Computed properties of Ag3BiSe4 (C2/m)

The starting structure is a calculated one from the Alexandria database (agm006039412).

How was it computed?
We optimised the atoms and lattice with plane-wave PBEsol in VASP, keeping the symmetry. We then ran the hybrid HSE06 (VASP) on the result. For comparison we relaxed it with the machine-learned potential PET-OMAD-S and r2SCAN (VASP).

Computing times, on virtual CPUs of a shared Intel Xeon server
Method | k-points | One run
PBEsol (VASP) | 6×6×9 | 5.5 min on 1 CPU
OFR2 (VASP) | 6×6×9 | 2.2 min on 4 CPUs
r2SCAN (VASP) | 6×6×9 | 2.5 min on 12 CPUs
HSE06 (VASP) | 6×6×8 | 47 min on 16 CPUs
PET-OMAD-S | n/a | under 1 s on 1 CPU
One run is the wall time to compute the 8-atom cell from scratch, at fixed geometry with those k-points, plus any analysis of its bands, orbitals and charges, which differs between methods. HSE06 (VASP) takes its exact exchange from every second k-point along each axis.

HSE06 tends to make a metal's bands too wide and its moments too large, so a GGA is often nearer to measurement. The density of states is a broadened average over interpolated bands, and can be 20% or more from the value at the Fermi level itself.

What does the calculation predict?
Formation energy (eV/atom): PBEsol gives −0.135, PET-OMAD-S gives −0.129, r2SCAN gives −0.187
Volume per atom (Å³): PBEsol gives 22.20, PET-OMAD-S gives 22.21, r2SCAN gives 23.27
Density of states at E_F (states/eV per atom): PBEsol gives 0.39, HSE06 gives 0.30, r2SCAN gives 0.38

It has no band gap in PBEsol, and the states at the Fermi level are mainly Se p and Ag d. It has none in HSE06 either.

What is known of its stability?
At 0 K, PET-OMAD-S finds it unstable against strain.

Where are the atoms?
The crystal is monoclinic, C2/m (No. 12), with a = 10.948 Å, b = 7.879 Å, c = 4.118 Å, β = 90.5°. Its sites are Se 4h (0, 0.237, 1/2), 4i (0.7610, 0, 0.102); Ag 2a (0, 0, 0), 4f (1/4, 1/4, 1/2); Bi 2b (0, 1/2, 0).